Relaxed structures: Cs2AlH4F

In Cs2AlH4F, every Al atom was replaced by Ga or In. Each began in the structure of Cs2AlH4F, and the atoms and the lattice relaxed within its symmetry.

Cs2AlH4F (P4/mmm), relaxed in r2SCAN+D3(BJ) (VASP):
{"group": "P4/mmm", "cell": {"a": 6.352, "c": 3.925}, "sites": [["Al", "1a", 0, 0, 0], ["Cs", "2e", 0, 0.5, 0.5], ["F", "1b", 0, 0, 0.5], ["H", "4j", 0.1917, 0.1917, 0]]}

Cs2AlH4F (P4/mmm), relaxed in vdW-DF (SIESTA):
{"group": "P4/mmm", "cell": {"a": 6.375, "c": 4.159}, "sites": [["Al", "1a", 0, 0, 0], ["Cs", "2e", 0, 0.5, 0.5], ["F", "1b", 0, 0, 0.5], ["H", "4j", 0.1941, 0.1941, 0]]}

Cs2GaH4F (P4/mmm), relaxed in PBEsol (VASP):
{"group": "P4/mmm", "cell": {"a": 6.084, "c": 4.232}, "sites": [["Cs", "2e", 0, 0.5, 0.5], ["F", "1b", 0, 0, 0.5], ["Ga", "1a", 0, 0, 0], ["H", "4j", 0.1998, 0.1998, 0]]}

Cs2GaH4F (P4/mmm), relaxed in r2SCAN (VASP):
{"group": "P4/mmm", "cell": {"a": 6.188, "c": 4.259}, "sites": [["Cs", "2e", 0, 0.5, 0.5], ["F", "1b", 0, 0, 0.5], ["Ga", "1a", 0, 0, 0], ["H", "4j", 0.1956, 0.1956, 0]]}

Cs2GaH4F (P4/mmm), relaxed in r2SCAN+D3(BJ) (VASP):
{"group": "P4/mmm", "cell": {"a": 6.137, "c": 4.251}, "sites": [["Cs", "2e", 0, 0.5, 0.5], ["F", "1b", 0, 0, 0.5], ["Ga", "1a", 0, 0, 0], ["H", "4j", 0.197, 0.197, 0]]}

Cs2GaH4F (P4/mmm), relaxed in vdW-DF (SIESTA):
{"group": "P4/mmm", "cell": {"a": 6.226, "c": 4.493}, "sites": [["Cs", "2e", 0, 0.5, 0.5], ["F", "1b", 0, 0, 0.5], ["Ga", "1a", 0, 0, 0], ["H", "4j", 0.2002, 0.2002, 0]]}

Cs2InH4F (P4/mmm), relaxed in PBEsol (VASP):
{"group": "P4/mmm", "cell": {"a": 6.235, "c": 4.509}, "sites": [["Cs", "2e", 0, 0.5, 0.5], ["F", "1b", 0, 0, 0.5], ["H", "4j", 0.2152, 0.2152, 0], ["In", "1a", 0, 0, 0]]}

Cs2InH4F (P4/mmm), relaxed in r2SCAN (VASP):
{"group": "P4/mmm", "cell": {"a": 6.35, "c": 4.533}, "sites": [["Cs", "2e", 0, 0.5, 0.5], ["F", "1b", 0, 0, 0.5], ["H", "4j", 0.2111, 0.2111, 0], ["In", "1a", 0, 0, 0]]}

Cs2InH4F (P4/mmm), relaxed in r2SCAN+D3(BJ) (VASP):
{"group": "P4/mmm", "cell": {"a": 6.292, "c": 4.525}, "sites": [["Cs", "2e", 0, 0.5, 0.5], ["F", "1b", 0, 0, 0.5], ["H", "4j", 0.2128, 0.2128, 0], ["In", "1a", 0, 0, 0]]}

Cs2InH4F (P4/mmm), relaxed in vdW-DF (SIESTA):
{"group": "P4/mmm", "cell": {"a": 6.403, "c": 4.731}, "sites": [["Cs", "2e", 0, 0.5, 0.5], ["F", "1b", 0, 0, 0.5], ["H", "4j", 0.2147, 0.2147, 0], ["In", "1a", 0, 0, 0]]}

Cs2GaH4F (P4/mmm), held on the lattice of Cs2AlH4F, relaxed in HSE06 (VASP):
{"group": "P4/mmm", "cell": {"a": 6.406, "c": 3.947}, "sites": [["Cs", "2e", 0, 0.5, 0.5], ["F", "1b", 0, 0, 0.5], ["Ga", "1a", 0, 0, 0], ["H", "4j", 0.1917, 0.1917, 0]]}

Cs2GaH4F (P4/mmm), held on the lattice of Cs2AlH4F, relaxed in PBEsol (VASP):
{"group": "P4/mmm", "cell": {"a": 6.294, "c": 3.92}, "sites": [["Cs", "2e", 0, 0.5, 0.5], ["F", "1b", 0, 0, 0.5], ["Ga", "1a", 0, 0, 0], ["H", "4j", 0.1948, 0.1948, 0]]}

Cs2GaH4F (P4/mmm), held on the lattice of Cs2AlH4F, relaxed in r2SCAN (VASP):
{"group": "P4/mmm", "cell": {"a": 6.4, "c": 3.935}, "sites": [["Cs", "2e", 0, 0.5, 0.5], ["F", "1b", 0, 0, 0.5], ["Ga", "1a", 0, 0, 0], ["H", "4j", 0.1909, 0.1909, 0]]}

Cs2GaH4F (P4/mmm), held on the lattice of Cs2AlH4F, relaxed in r2SCAN+D3(BJ) (VASP):
{"group": "P4/mmm", "cell": {"a": 6.352, "c": 3.925}, "sites": [["Cs", "2e", 0, 0.5, 0.5], ["F", "1b", 0, 0, 0.5], ["Ga", "1a", 0, 0, 0], ["H", "4j", 0.1921, 0.1921, 0]]}

Cs2GaH4F (P4/mmm), held on the lattice of Cs2AlH4F, relaxed in vdW-DF (SIESTA):
{"group": "P4/mmm", "cell": {"a": 6.375, "c": 4.159}, "sites": [["Cs", "2e", 0, 0.5, 0.5], ["F", "1b", 0, 0, 0.5], ["Ga", "1a", 0, 0, 0], ["H", "4j", 0.1967, 0.1967, 0]]}
